Relaxed structures: SnSi4C3Ge2

Hydrostatic pressure was applied to SnSi4C3Ge2. The atoms and the lattice relaxed at each pressure.

SnSi4C3Ge2 (R3m), at 2 GPa, relaxed in LDA (VASP):
{"group": "R3m", "cell": {"a": 3.429, "c": 43.483}, "sites": [["C", "3a", 0, 0, 0.014], ["C", "3a", 0, 0, 0.4025], ["C", "3a", 0, 0, 0.7915], ["Ge", "3a", 0, 0, 0.1928], ["Ge", "3a", 0, 0, 0.6037], ["Si", "3a", 0, 0, 0.0566], ["Si", "3a", 0, 0, 0.2459], ["Si", "3a", 0, 0, 0.4455], ["Si", "3a", 0, 0, 0.8346], ["Sn", "3a", 0, 0, 0.663]]}

SnSi4C3Ge2 (R3m), at 4 GPa, relaxed in LDA (VASP):
{"group": "R3m", "cell": {"a": 3.411, "c": 43.326}, "sites": [["C", "3a", 0, 0, 0.014], ["C", "3a", 0, 0, 0.4025], ["C", "3a", 0, 0, 0.7915], ["Ge", "3a", 0, 0, 0.1928], ["Ge", "3a", 0, 0, 0.6038], ["Si", "3a", 0, 0, 0.0566], ["Si", "3a", 0, 0, 0.2458], ["Si", "3a", 0, 0, 0.4455], ["Si", "3a", 0, 0, 0.8346], ["Sn", "3a", 0, 0, 0.6629]]}

SnSi4C3Ge2 (R3m), at 6 GPa, relaxed in LDA (VASP):
{"group": "R3m", "cell": {"a": 3.393, "c": 43.191}, "sites": [["C", "3a", 0, 0, 0.2086], ["C", "3a", 0, 0, 0.5976], ["C", "3a", 0, 0, 0.986], ["Ge", "3a", 0, 0, 0.3961], ["Ge", "3a", 0, 0, 0.8071], ["Si", "3a", 0, 0, 0.1655], ["Si", "3a", 0, 0, 0.5545], ["Si", "3a", 0, 0, 0.7542], ["Si", "3a", 0, 0, 0.9433], ["Sn", "3a", 0, 0, 0.3371]]}

SnSi4C3Ge2 (R3m), at 8 GPa, relaxed in LDA (VASP):
{"group": "R3m", "cell": {"a": 3.374, "c": 43.086}, "sites": [["C", "3a", 0, 0, 0.0141], ["C", "3a", 0, 0, 0.4024], ["C", "3a", 0, 0, 0.7913], ["Ge", "3a", 0, 0, 0.193], ["Ge", "3a", 0, 0, 0.6041], ["Si", "3a", 0, 0, 0.0567], ["Si", "3a", 0, 0, 0.2457], ["Si", "3a", 0, 0, 0.4455], ["Si", "3a", 0, 0, 0.8344], ["Sn", "3a", 0, 0, 0.6629]]}
